Relaxed structures: LaCI

Sheets with different numbers of (001) layers were taken from layered LaCI, stacked as in the bulk. Indices refer to the conventional cell of the ordered crystal (C2/m). Each sheet stands free in vacuum, and its atoms and in-plane lattice relaxed.

LaCI (C2/m), relaxed in PBE+D3(BJ) (Quantum ESPRESSO):
{"group": "C2/m", "cell": {"a": 7.57, "b": 4.121, "c": 10.711, "beta": 93.58}, "sites": [["C", "4i", 0.0743, 0.5, 0.971], ["I", "4i", 0.1734, 0, 0.6565], ["La", "4i", 0.1435, 0, 0.1403]]}

A sheet of LaCI (C2/m), 1 layer, relaxed in PBE+D3(BJ) (Quantum ESPRESSO):
6
Lattice="4.1282 0 0 -2.0641 3.7789 0 0 0 20.337" pbc="T T F"
I 2.064 2.229 6.484
La 0 0.987 8.668
C 0 3.197 9.857
C 2.064 0.582 10.48
La 2.064 2.792 11.669
I 0 1.55 13.853

A sheet of LaCI (C2/m), 2 layers, relaxed in PBE+D3(BJ) (Quantum ESPRESSO):
12
Lattice="4.1257 0 0 -2.0629 3.7776 0 0 0 31.0241" pbc="T T F"
I 2.063 2.225 6.477
La 0 0.983 8.66
C 0 3.193 9.849
C 2.063 0.578 10.474
La 2.063 2.788 11.662
I 0 1.545 13.837
I 2.063 2.905 17.187
La 0 1.662 19.362
C 2.063 0.094 20.551
C 2.063 1.257 21.175
La 2.063 3.467 22.364
I 0 2.226 24.547
